Relaxed structures: InAlSb2

Shear strain was applied to InAlSb2 between [001] and [110]. The strain is the decrease of the right angle between them, in hundredths of a radian. Indices refer to the conventional cell of the ordered crystal (P-4m2). On the cubic axes of the simpler crystal in which Al and In aren't told apart, [001] is of the type <100> and [110] is of the type <100>. Only the atoms relaxed in the strained cells.

InAlSb2 (P-4m2), relaxed in PBEsol+D3(BJ) (GPAW):
{"group": "P-4m2", "cell": {"a": 4.429, "c": 6.235}, "sites": [["Al", "1c", 0.5, 0.5, 0.5], ["In", "1a", 0, 0, 0], ["Sb", "2g", 0, 0.5, 0.7337]]}

InAlSb2 (P-4m2), relaxed in SCAN (VASP):
{"group": "P-4m2", "cell": {"a": 4.48, "c": 6.346}, "sites": [["Al", "1c", 0.5, 0.5, 0.5], ["In", "1a", 0, 0, 0], ["Sb", "2g", 0, 0.5, 0.7342]]}

InAlSb2 (P-4m2), +1.5% shear strain between [001] and [110], relaxed in LDA (VASP):
{"group": "C2", "cell": {"a": 6.299, "b": 6.299, "c": 6.271, "beta": 90.86}, "sites": [["Al", "2b", 0, 0.501, 0.5], ["In", "2a", 0, 0.0015, 0], ["Sb", "4c", 0.25, 0.7488, 0.2655]]}

InAlSb2 (P-4m2), +1.5% shear strain between [001] and [110], relaxed in PBE (CP2K):
{"group": "C2", "cell": {"a": 6.436, "b": 6.436, "c": 6.438, "beta": 90.86}, "sites": [["Al", "2b", 0, 0.5013, 0.5], ["In", "2a", 0, 0.0009, 0], ["Sb", "4c", 0.2496, 0.2489, 0.732]]}

InAlSb2 (P-4m2), +3% shear strain between [001] and [110], relaxed in LDA (VASP):
{"group": "C2", "cell": {"a": 6.299, "b": 6.299, "c": 6.271, "beta": 91.72}, "sites": [["Al", "2b", 0, 0.5008, 0.5], ["In", "2a", 0, 0.0041, 0], ["Sb", "4c", 0.249, 0.7475, 0.2655]]}

InAlSb2 (P-4m2), +3% shear strain between [001] and [110], relaxed in PBE (CP2K):
{"group": "C2", "cell": {"a": 6.436, "b": 6.436, "c": 6.439, "beta": 91.72}, "sites": [["Al", "2b", 0, 0.5012, 0.5], ["In", "2a", 0, 0.0032, 0], ["Sb", "4c", 0.2495, 0.7478, 0.2679]]}

InAlSb2 (P-4m2), +4.5% shear strain between [001] and [110], relaxed in LDA (VASP):
{"group": "C2", "cell": {"a": 6.3, "b": 6.299, "c": 6.272, "beta": 92.58}, "sites": [["Al", "2b", 0, 0.5016, 0.5], ["In", "2a", 0, 0.0058, 0], ["Sb", "4c", 0.2488, 0.7463, 0.2655]]}

InAlSb2 (P-4m2), +4.5% shear strain between [001] and [110], relaxed in PBEsol+D3(BJ) (GPAW):
{"group": "C2", "cell": {"a": 6.265, "b": 6.263, "c": 6.236, "beta": 92.58}, "sites": [["Al", "2b", 0, 0.5009, 0.5], ["In", "2a", 0, 0.007, 0], ["Sb", "4c", 0.248, 0.7461, 0.2662]]}

InAlSb2 (P-4m2), +4.5% shear strain between [001] and [110], relaxed in SCAN (VASP):
{"group": "C2", "cell": {"a": 6.338, "b": 6.336, "c": 6.348, "beta": 92.58}, "sites": [["Al", "2b", 0, 0.4989, 0.5], ["In", "2a", 0, 0.0085, 0], ["Sb", "4c", 0.2467, 0.7463, 0.2656]]}

InAlSb2 (P-4m2), +4.5% shear strain between [001] and [110], relaxed in PBE (CP2K):
{"group": "C2", "cell": {"a": 6.437, "b": 6.436, "c": 6.44, "beta": 92.58}, "sites": [["Al", "2b", 0, 0.5014, 0.5], ["In", "2a", 0, 0.0052, 0], ["Sb", "4c", 0.2489, 0.7467, 0.2679]]}
